Crystal record: Ta3NbN4 (Pmm2)

The starting structure is that of TaN (P-6m2), with 1/4 of the Ta replaced by Nb in one ordered arrangement.

How was it computed?
GPAW relaxed the cell in PBE, with GPAW's PBE PAW data sets, plane waves to 850 eV, Gaussian smearing of 0.1 eV. A copy was also relaxed with the machine-learned potential PET-OMat-S.

Computing times, on virtual CPUs of a shared server
Method | k-points | One run
PBE (GPAW) | 12×6×7 | 2.6 min on 6 CPUs
SCAN (VASP) | 12×6×7 | not given
PET-OMat-S | n/a | under 1 s on 1 CPU
One run is the wall time to compute the 8-atom cell from scratch, at fixed geometry with those k-points, plus any analysis of its bands, orbitals and charges, which differs between methods.

The density of states is a broadened average over interpolated bands, and can be 20% or more from the value at the Fermi level itself.

Where are the atoms?
data_Ta3NbN4
_symmetry_space_group_name_H-M 'Pmm2'
_symmetry_Int_Tables_number 25
_cell_length_a 2.952
_cell_length_b 5.787
_cell_length_c 5.113
_cell_angle_alpha 90
_cell_angle_beta 90
_cell_angle_gamma 90
loop_
_atom_site_label
_atom_site_fract_x
_atom_site_fract_y
_atom_site_fract_z
N1 0.5 0.2502 0.8348
N2 0 0.2493 0.3319
Nb1 0.5 0.5 0.4991
Ta1 0 0 0
Ta2 0 0.5 0.0009
Ta3 0.5 0 0.5

What does the calculation predict?
Property | PBE | PET-OMat-S
Formation energy (eV/atom) | −1.144 | −1.185
Volume per atom (Å³) | 10.92 | 11.00
Bulk modulus (GPa) | n/a | 337
Density of states at E_F (states/eV per atom) | 0.04 | n/a

It has no band gap in PBE, and the states at the Fermi level are mainly Ta d and Nb d.

What is known of its stability?
At 0 K, PET-OMat-S finds no imaginary vibration in a supercell of 32 atoms.